Relaxed structures: WS2

Biaxial strain was applied to WS2 in the (0001) plane. Positive strain is tensile. The atoms and the rest of the lattice relaxed, so that the only stress is the imposed one.

WS2 (R3m), -3% biaxial strain in the (0001) plane, relaxed in PBE+D3(BJ) (VASP):
{"group": "R3m", "cell": {"a": 3.062, "c": 18.384}, "sites": [["S", "3a", 0, 0, 0.5785], ["S", "3a", 0, 0, 0.7535], ["W", "3a", 0, 0, 0.9993]]}

WS2 (R3m), -4.5% biaxial strain in the (0001) plane, relaxed in PBE+D3(BJ) (VASP):
{"group": "R3m", "cell": {"a": 3.015, "c": 18.528}, "sites": [["S", "3a", 0, 0, 0.2462], ["S", "3a", 0, 0, 0.4218], ["W", "3a", 0, 0, 0.0007]]}

WS2 (R3m), -4.5% biaxial strain in the (0001) plane, other dimensions held, relaxed in PBE+D3(BJ) (VASP):
{"group": "R3m", "cell": {"a": 3.015, "c": 18.106}, "sites": [["S", "3a", 0, 0, 0.2444], ["S", "3a", 0, 0, 0.4236], ["W", "3a", 0, 0, 0.0006]]}
